Relaxed structures: GeSi3O8

In GeSi3O8, a fraction x of the Si atoms was replaced by Sn. Every composition used one cell of 12 atoms with 3 of these sites, and the atoms and the lattice relaxed.

GeSi3O8 (Immm), relaxed in PBE (VASP):
{"group": "Immm", "cell": {"a": 5.497, "b": 6.05, "c": 6.104}, "sites": [["Ge", "2d", 0, 0.5, 0], ["O", "4i", 0, 0, 0.1899], ["O", "4j", 0, 0.5, 0.3129], ["O", "8n", 0.2381, 0.1974, 0.5], ["Si", "2c", 0, 0, 0.5], ["Si", "4e", 0.2492, 0.5, 0.5]]}

GeSnSi2O8 (Immm), relaxed in PBE (VASP):
{"group": "Immm", "cell": {"a": 5.788, "b": 6.213, "c": 6.385}, "sites": [["Ge", "2d", 0, 0.5, 0], ["O", "4i", 0, 0, 0.1781], ["O", "4j", 0, 0.5, 0.319], ["O", "8n", 0.2345, 0.2901, 0], ["Si", "4e", 0.2455, 0, 0], ["Sn", "2c", 0, 0, 0.5]]}

GeSn2SiO8 (Imm2), relaxed in PBE (VASP):
{"group": "Imm2", "cell": {"a": 6.523, "b": 6.558, "c": 6.044}, "sites": [["Ge", "2b", 0, 0.5, 0.0025], ["O", "4c", 0.184, 0, 0.9693], ["O", "4c", 0.1867, 0, 0.5298], ["O", "4d", 0, 0.3022, 0.7661], ["O", "4d", 0, 0.3084, 0.2324], ["Si", "2a", 0, 0, 0.7533], ["Sn", "2a", 0, 0, 0.2496], ["Sn", "2b", 0, 0.5, 0.4996]]}

GeSn3O8 (Immm), relaxed in PBE (VASP):
{"group": "Immm", "cell": {"a": 6.32, "b": 6.715, "c": 6.732}, "sites": [["Ge", "2c", 0, 0, 0.5], ["O", "4g", 0, 0.1967, 0], ["O", "4h", 0, 0.2984, 0.5], ["O", "8m", 0.2328, 0, 0.3132], ["Sn", "2d", 0, 0.5, 0], ["Sn", "4e", 0.2493, 0, 0]]}
